Relaxed structures: KBiO2

In KBiO2, every Bi atom was replaced by Sc, As or Sb. Each began in the structure of KBiO2, and the atoms and the lattice relaxed within its symmetry.

KScO2 (R-3m), relaxed in PBE (Quantum ESPRESSO):
{"group": "R-3m", "cell": {"a": 3.24, "c": 18.434}, "sites": [["K", "3b", 0, 0, 0.5], ["O", "6c", 0, 0, 0.2741], ["Sc", "3a", 0, 0, 0]]}

KSbO2 (R-3m), unstable to distortion according to a learned potential, relaxed in PBE (Quantum ESPRESSO):
{"group": "R-3m", "cell": {"a": 3.549, "c": 18.776}, "sites": [["K", "3b", 0, 0, 0.5], ["O", "6c", 0, 0, 0.2668], ["Sb", "3a", 0, 0, 0]]}
